Trigonal BaSrMn4O8 from first principles

This crystal was derived from BaSrFe4O8 (P-31m) by replacing Fe by Mn.

VASP relaxed the cell in r2SCAN, with PBE PAW potentials (O, Mn_pv, Sr_sv, Ba_sv_GW), a 520 eV cutoff, Gaussian smearing of 0.1 eV. A copy was also relaxed with PBEsol (VASP) and the machine-learned potential PET-OMat-S.

Computing times, on virtual CPUs of a shared Intel Xeon server
Method | k-points | One run
r2SCAN (VASP) | 7×7×4 | not given
PBEsol (VASP) | 7×7×4 | not given
HSE06 (VASP) | 4×4×2 | not given
PET-OMat-S | n/a | under 1 s on 1 CPU
PBEsol+DMFT (w2dynamics) | 8×8×4 | 12 min on 8 CPUs
One run is the wall time to compute the 14-atom cell from scratch, at fixed geometry with those k-points, plus any analysis of its bands, orbitals and charges, which differs between methods. DMFT's k-points and times are for primitive cells, which can have fewer atoms, and one run covers its bands and all the iterations of its loop.

A machine-learned potential finds that this structure, once disturbed, distorts and gains at least 32 meV per atom. The formation energy's elemental references include antiferromagnetic fcc Mn. The density of states is a broadened average over interpolated bands, and can be 20% or more from the value at the Fermi level itself. Bulk BaSrMn4O8 was computed with parallel spins. At its relaxed geometry under PBEsol, one antiparallel start ends about 50 meV per magnetic atom higher, and no other order was tried.

Property | r2SCAN | PBEsol | PET-OMat-S
Formation energy (eV/atom) | −2.283 | −1.958 | n/a
Spin moment per atom (μB) | 1.14 | 1.14 | n/a
Volume per atom (Å³) | 15.01 | 14.64 | 15.78
Density of states within 0.4 eV of E_F (states/eV per atom) | 0.33 | 0.42 | n/a

It has no band gap in r2SCAN, and the states at the Fermi level are mainly Mn d and O p. Dynamical mean-field theory (PBEsol+DMFT in w2dynamics; U = 6.8 eV and J = 0.76 eV on Mn d; a static U of 8 eV on O p) describes the paramagnet at 600 K. Such results depend on U and J, and some true Mott insulators stay metals. The paramagnet is a bad metal, in which d electrons of Mn scatter too strongly to form quasiparticles, so it has no mass enhancement. It has unscreened d moments of up to 3.8 μB.

At 0 K, PET-OMat-S finds it unstable, with imaginary vibration at the zone centre (down to 266i cm⁻¹).

data_BaSrMn4O8
_symmetry_space_group_name_H-M 'P-31m'
_symmetry_Int_Tables_number 162
_cell_length_a 5.524
_cell_length_b 5.524
_cell_length_c 7.95
_cell_angle_alpha 90
_cell_angle_beta 90
_cell_angle_gamma 120
loop_
_atom_site_label
_atom_site_fract_x
_atom_site_fract_y
_atom_site_fract_z
O1 0.3333 0.6667 0
O2 0 0.3349 0.2859
Mn1 0.3333 0.6667 0.2317
Sr1 0 0 0.5
Ba1 0 0 0